FeCu5Sn6 (R-3)

This crystal was derived from CoCu5Sn6 (R-3; itself made from SnCu by substitution) by replacing Co by Fe.

We optimised the atoms and lattice with plane-wave PBE in Quantum ESPRESSO, keeping the symmetry. For comparison we relaxed it with the machine-learned potential PET-OMat-S.

Computing times, on virtual CPUs of a shared server
Method | k-points | One run
PBE (Quantum ESPRESSO) | 5×5×5 | 6.9 min on 16 CPUs
PET-OMat-S | n/a | under 1 s on 1 CPU
One run is the wall time to compute the 12-atom cell from scratch, at fixed geometry with those k-points, plus any analysis of its bands, orbitals and charges, which differs between methods.

The density of states is a broadened average over interpolated bands, and can be 20% or more from the value at the Fermi level itself. The spins were started parallel, and another order may lie lower.

Property | PBE | PET-OMat-S
Formation energy (eV/atom) | 0.019 | 0.019
Spin moment per atom (μB) | 0.15 | n/a
Volume per atom (Å³) | 19.09 | 19.07
Bulk modulus (GPa) | n/a | 66
Density of states within 0.4 eV of E_F (states/eV per atom) | 0.50 | n/a

It has no band gap in PBE, and the states at the Fermi level are mainly Fe d and Sn p.

At 0 K, PET-OMat-S finds no imaginary vibration at the zone centre.

The crystal is trigonal (R-3). Its primitive cell in POSCAR format:
FeCu5Sn6
1.0
-3.5925 -2.0741 5.1249
3.5925 -2.0741 5.1249
0 4.1483 5.1249
Fe Cu Sn
1 5 6
Direct
0.5 0.5 0.5
0.6689 0.6689 0.6689
0 0 0
0.8336 0.8336 0.8336
0.3311 0.3311 0.3311
0.1664 0.1664 0.1664
0.2549 0.5821 0.9061
0.4179 0.0939 0.7451
0.5821 0.9061 0.2549
0.7451 0.4179 0.0939
0.9061 0.2549 0.5821
0.0939 0.7451 0.4179